Crystal record: Pt4Zn6LiAu (I4/mmm)

Pt4Zn6LiAu was derived from Pt2Pd3Cu (P4/mmm) by replacing 50% of the Cu by Li in an ordered pattern, then replacing Cu by Au, then replacing Pd by Zn.

How was it computed?
Our DFT code relaxed the cell in PBEsol, with our DFT code's soft PAW datasets, plane waves to 420 eV, Gaussian smearing of 0.1 eV. A copy was also relaxed with the hybrid HSE12s (our DFT code) and the machine-learned potential MACE-MPA-0.

Computing times, on virtual CPUs of a shared AMD EPYC server
Method | k-points | One run
PBEsol (our DFT code) | 7×7×7 | 46 s on 1 CPU
r2SCAN (our DFT code) | 7×7×7 | 46 s on 1 CPU
TM (VASP) | 7×7×7 | not given
HSE12s (our DFT code) | 7×7×7 | 49 s on 12 CPUs
MACE-MPA-0 | n/a | under 1 s on 1 CPU
One run is the wall time to compute the 12-atom cell from scratch, at fixed geometry with those k-points, plus any analysis of its bands, orbitals and charges, which differs between methods.

HSE12s tends to make a metal's bands too wide and its moments too large, so a GGA is often nearer to measurement. HSE12s is a refit of the screened hybrid HSE06, with more exact exchange of half the range. The density of states is a broadened average over interpolated bands, and can be 20% or more from the value at the Fermi level itself.

What does the calculation predict?
Property | Method and value
Formation energy (eV/atom) | PBEsol gives −0.494, MACE-MPA-0 gives −0.491
Volume per atom (Å³) | PBEsol gives 14.10, HSE12s gives 14.55, MACE-MPA-0 gives 14.82
Bulk modulus (GPa) | PBEsol gives 152, MACE-MPA-0 gives 120
Density of states within 0.4 eV of E_F (states/eV per atom) | PBEsol gives 0.22, HSE12s gives 0.19

It has no band gap in PBEsol. It has none in HSE12s either.

What is known of its stability?
At 0 K, PBEsol finds no imaginary vibration at the zone centre.

Where are the atoms?
The crystal is tetragonal (I4/mmm). Its primitive cell in extended XYZ format, in Å:
12
Lattice="-2.8333 2.8333 0 -2.8333 -2.8333 0 2.8333 0 10.5423" pbc="T T T"
Li -1.417 -1.417 5.271
Au -1.417 1.417 5.271
Zn 0 0 0
Zn -2.833 0 0
Zn 0 0 3.462
Zn -2.833 0 3.462
Zn 0 0 7.081
Zn -2.833 0 7.081
Pt -1.417 -1.417 1.777
Pt -1.417 1.417 1.715
Pt -1.417 -1.417 8.765
Pt -1.417 1.417 8.827